Relaxed structures: Pb2ZrTiO6

In Pb2ZrTiO6, every Ti atom was replaced by Ru, Sn or Hf. Each began in the structure of Pb2ZrTiO6, and the atoms and the lattice relaxed within its symmetry.

Pb2ZrHfO6 (P4/mmm), held on the lattice of Pb2ZrTiO6, relaxed in PBE:
{"group": "P4/mmm", "cell": {"a": 4.1, "c": 8.111}, "sites": [["Hf", "1c", 0.5, 0.5, 0], ["O", "2e", 0, 0.5, 0.5], ["O", "2f", 0, 0.5, 0], ["O", "2h", 0.5, 0.5, 0.2493], ["Pb", "2g", 0, 0, 0.2497], ["Zr", "1d", 0.5, 0.5, 0.5]]}
